Relaxed structures: InAlP2

Biaxial strain was applied to InAlP2 in the (0001) plane. Positive strain is tensile. Indices refer to the conventional cell of the ordered crystal (R3m). On the cubic axes of the simpler crystal in which Al and In aren't told apart, (0001) is of the type {111}. The atoms and the rest of the lattice relaxed, so that the only stress is the imposed one.

InAlP2 (R3m), -1.5% biaxial strain in the (0001) plane, relaxed in PBE (Quantum ESPRESSO):
{"group": "R3m", "cell": {"a": 3.989, "c": 20.053}, "sites": [["Al", "3a", 0, 0, 0.9998], ["In", "3a", 0, 0, 0.4985], ["P", "3a", 0, 0, 0.37], ["P", "3a", 0, 0, 0.8817]]}

InAlP2 (R3m), -3% biaxial strain in the (0001) plane, relaxed in PBE (Quantum ESPRESSO):
{"group": "R3m", "cell": {"a": 3.928, "c": 20.224}, "sites": [["Al", "3a", 0, 0, 0.9993], ["In", "3a", 0, 0, 0.4977], ["P", "3a", 0, 0, 0.3706], ["P", "3a", 0, 0, 0.8824]]}

InAlP2 (R3m), -4.5% biaxial strain in the (0001) plane, relaxed in PBE (Quantum ESPRESSO):
{"group": "R3m", "cell": {"a": 3.868, "c": 20.401}, "sites": [["Al", "3a", 0, 0, 0.9988], ["In", "3a", 0, 0, 0.4968], ["P", "3a", 0, 0, 0.3712], ["P", "3a", 0, 0, 0.8831]]}

InAlP2 (R3m), -4.5% biaxial strain in the (0001) plane, other dimensions held, relaxed in PBE (Quantum ESPRESSO):
{"group": "R3m", "cell": {"a": 3.868, "c": 19.89}, "sites": [["Al", "3a", 0, 0, 0.9995], ["In", "3a", 0, 0, 0.4973], ["P", "3a", 0, 0, 0.3705], ["P", "3a", 0, 0, 0.8827]]}
